Crystal record: PdNiBi2 (Amm2)

The starting structure is that of BiPd (Cmc21), with the Pd on one of its sites replaced by Ni.

Method
VASP relaxed the atoms and the lattice in PBE, with PBE PAW potentials (Ni_pv, Pd, Bi), a 520 eV cutoff, Gaussian smearing of 0.1 eV and 5×5×3 k-points along the computed cell's own vectors. The spins are collinear and spin–orbit coupling is left out, so no moment has an orbital part. An atom's moment is the part within a sphere round it, so the atoms' moments needn't add up to the cell's.

Computing times, on virtual CPUs of a shared Intel Xeon server
Method | k-points | Work | Runs | Total CPU time
PBE (VASP) | 5×5×3 | 1 cell of 16 atoms, relaxed | 6 | 95 min
A total includes any relaxation, mostly from another method's geometry, and further runs for band edges, spin states, other properties or references, whose cells and meshes can differ.

The PBE formation energy is against the pure elements, each relaxed by the same method, and has no fitted corrections. In a test on known compounds, such values lay typically 0.05 eV per atom from measured enthalpies, and over 0.18 in one case of ten. It doesn't show whether the crystal is stable against other compounds.

Results
Net spin moment of the 16-atom cell: PBE gives 0.00 μB
Formation energy: PBE gives −0.098 eV/atom
Volume: PBE gives 20.69 Å³ per atom

In PBE the state given has no atom with a moment of 0.1 μB or more, and no gap or one of under 0.1 eV. Its spins started with sizes of 1.5 μB on Ni. The crystal was first relaxed from a start with parallel spins, and two other patterns of signs were then tried at that geometry. Both ended with much the same moments as the first. An order that wasn't tried may lie lower. The relaxation kept the symmetry of the atoms and their starting spins. Any distortions of under 0.02 Å were then averaged out. The crystal started in the space group Cmc21 and ended in Amm2.

Structure
The crystal is orthorhombic, Amm2 (No. 38), with a = 4.205 Å, b = 3.800 Å, c = 10.354 Å. These and the sites are of the conventional cell, and the computed one has 16 atoms.

Element | Site | Position | Spin moment in PBE (μB)
Ni | 2b | 1/2, 0, 0.6957 | 0.00
Pd | 2a | 0, 0, 0.5324 | 0.00
Bi | 2b | 1/2, 0, 0.9662 | 0.00
Bi | 2a | 0, 0, 0.2498 | 0.00